HfZrSi2 (P21/c)

This crystal was derived from HfZrSi2 (Pmn21; itself made from HfSi by substitution) by rearranging the Zr and Hf atoms into a pattern of space group P21/c.

PBEsol: plane-wave DFT, gave the structure
PET-OMAD-S: machine-learned potential, relaxed for itself

Computing times, on virtual CPUs of a shared Intel Xeon (Granite Rapids) server
Method | k-points | One run
PBEsol | 5×5×5 | 2 min on 2 CPUs
r2SCAN+SOC | 5×5×5 | 11 min on 4 CPUs
PET-OMAD-S | n/a | under 1 s on 1 CPU
One run is the wall time to compute the 16-atom cell from scratch, at fixed geometry with those k-points, plus any analysis of its bands, orbitals and charges, which differs between methods.

The density of states is a broadened average over interpolated bands, and can be 20% or more from the value at the Fermi level itself. The k-mesh alone can make changes of about 3% in the density of states, so its trend here is hardly resolved.

Monoclinic, P21/c (No. 14), with a = 6.452 Å, b = 6.883 Å, c = 6.452 Å, β = 108.6°
Si 4e (0.556, 0.457, 0.194), 4e (0.055, 0.043, 0.195)
Zr 4e (0.312, 0.324, 0.438)
Hf 4e (0.188, 0.676, 0.062)

At 0 K, PET-OMAD-S finds no imaginary vibration at the zone centre.

Method | Formation energy (eV/atom) | Volume per atom (Å³) | Bulk modulus (GPa) | Density of states within 0.4 eV of E_F (states/eV per atom)
PBEsol | −0.964 | 16.98 | n/a | 0.29
PET-OMAD-S | −0.964 | 17.00 | 140 | n/a

It has no band gap in PBEsol, and the states at the Fermi level are mainly Zr d and Hf d.